Computed properties of Pb6OTe5 (C2/m)

Pb6OTe5 was built from Pb6OS5 (C2/m; itself made from PbS by substitution) by replacing S by Te.

How was it computed?
We optimised the atoms and lattice with plane-wave PBE in VASP, keeping the symmetry. We then ran the hybrid PBE0@PBE (GPAW) on the result. For comparison we relaxed it with the machine-learned potential SevenNet-0.

Computing times, on virtual CPUs of a shared server
Method | k-points | One run
PBE (VASP) | 6×4×6 | not given
r2SCAN (VASP) | 6×4×6 | not given
PBE0@PBE (GPAW) | 3×2×3 | 14 min on 8 CPUs
SevenNet-0 | n/a | under 1 s on 1 CPU
One run is the wall time to compute the 12-atom cell from scratch, at fixed geometry with those k-points, plus any analysis of its bands, orbitals and charges, which differs between methods.

A machine-learned potential finds that this structure, once disturbed, distorts and gains at least 17 meV per atom. The PBE0@PBE k-mesh misses a band edge, which was reached by a step of 0.21 eV along the PBE bands. Spin-orbit coupling is left out of the properties listed below, though the crystal holds Pb and Te.

Where are the atoms?
data_Pb6OTe5
_symmetry_space_group_name_H-M 'C2/m'
_symmetry_Int_Tables_number 12
_cell_length_a 23.448
_cell_length_b 4.559
_cell_length_c 7.842
_cell_angle_alpha 90
_cell_angle_beta 108.4
_cell_angle_gamma 90
loop_
_atom_site_label
_atom_site_fract_x
_atom_site_fract_y
_atom_site_fract_z
O1 0 0.5 0
Te1 0.1647 0 0.3379
Te2 0 0 0.5
Te3 0.3412 0 0.1767
Pb1 0.558 0 0.2994
Pb2 0.0821 0 0.9169
Pb3 0.7423 0 0.2319

What is known of its stability?
At 0 K, SevenNet-0 finds it unstable, with imaginary vibration at the zone centre (down to 122i cm⁻¹).

What does the calculation predict?
Property | PBE | PBE0@PBE | SevenNet-0
Band gap (eV) | 0.66 | 1.54 | n/a
Formation energy (eV/atom) | −0.435 | n/a | −0.456
Volume per atom (Å³) | 33.15 | n/a | 33.39
Harmonic-mean hole mass (m_e) | 0.19 | n/a | n/a

In PBE the gap is nearly direct; the valence edge is mainly Te p and Pb s; the conduction edge is mainly Pb p and Te s.